Relaxed structures: Ir

In pure Ir, a fraction x of the Ir atoms was replaced by Ag. Every composition used one cell of 4 atoms, and the atoms and the lattice relaxed.

AgIr3 (Pm-3m), relaxed in TPSS (VASP):
{"group": "Pm-3m", "cell": {"a": 3.908}, "sites": [["Ag", "1a", 0, 0, 0], ["Ir", "3c", 0, 0.5, 0.5]]}

AgIr3 (Pm-3m), relaxed in LDA (SIESTA):
{"group": "Pm-3m", "cell": {"a": 3.857}, "sites": [["Ag", "1a", 0, 0, 0], ["Ir", "3c", 0, 0.5, 0.5]]}

AgIr (P4/mmm), spin-polarized, relaxed in TPSS (VASP) (doubtful):
{"group": "P4/mmm", "cell": {"a": 2.691, "c": 4.323}, "sites": [["Ag", "1a", 0, 0, 0], ["Ir", "1d", 0.5, 0.5, 0.5]]}

AgIr (P4/mmm), spin-polarized, relaxed in LDA (SIESTA) (doubtful):
{"group": "P4/mmm", "cell": {"a": 2.651, "c": 4.27}, "sites": [["Ag", "1a", 0, 0, 0], ["Ir", "1d", 0.5, 0.5, 0.5]]}

Ag3Ir (Pm-3m), relaxed in TPSS (VASP):
{"group": "Pm-3m", "cell": {"a": 4.02}, "sites": [["Ag", "3d", 0, 0, 0.5], ["Ir", "1b", 0.5, 0.5, 0.5]]}

Ag3Ir (Pm-3m), relaxed in LDA (SIESTA):
{"group": "Pm-3m", "cell": {"a": 3.954}, "sites": [["Ag", "3d", 0, 0, 0.5], ["Ir", "1b", 0.5, 0.5, 0.5]]}
